Relaxed structures: CoNiAl2

In CoNiAl2, one Co atom in 8 was replaced by Fe, Pd or Ag. All runs used one cell of 32 atoms, in which the atoms and the lattice relaxed.

Fe substituting for Co in CoNiAl2 (Fm-3m), 1 in 8, spin-polarized, relaxed in PBE:
{"group": "Fm-3m", "cell": {"a": 11.517}, "sites": [["Al", "32f", 0.1248, 0.1248, 0.1248], ["Al", "32f", 0.125, 0.125, 0.375], ["Co", "4b", 0, 0, 0.5], ["Co", "24d", 0, 0.25, 0.25], ["Fe", "4a", 0, 0, 0], ["Ni", "8c", 0.25, 0.25, 0.25], ["Ni", "24e", 0, 0, 0.2498]]}

Pd substituting for Co in CoNiAl2 (Fm-3m), 1 in 8, spin-polarized, relaxed in PBE:
{"group": "Fm-3m", "cell": {"a": 11.575}, "sites": [["Al", "32f", 0.1244, 0.1244, 0.1244], ["Al", "32f", 0.1281, 0.1281, 0.3719], ["Co", "4a", 0, 0, 0], ["Co", "24d", 0, 0.25, 0.25], ["Ni", "8c", 0.25, 0.25, 0.25], ["Ni", "24e", 0, 0, 0.2484], ["Pd", "4b", 0, 0, 0.5]]}

Ag substituting for Co in CoNiAl2 (Fm-3m), 1 in 8, spin-polarized, relaxed in PBE:
{"group": "Fm-3m", "cell": {"a": 11.603}, "sites": [["Ag", "4a", 0, 0, 0], ["Al", "32f", 0.1242, 0.1242, 0.3758], ["Al", "32f", 0.1298, 0.1298, 0.1298], ["Co", "4b", 0, 0, 0.5], ["Co", "24d", 0, 0.25, 0.25], ["Ni", "8c", 0.25, 0.25, 0.25], ["Ni", "24e", 0, 0, 0.2516]]}
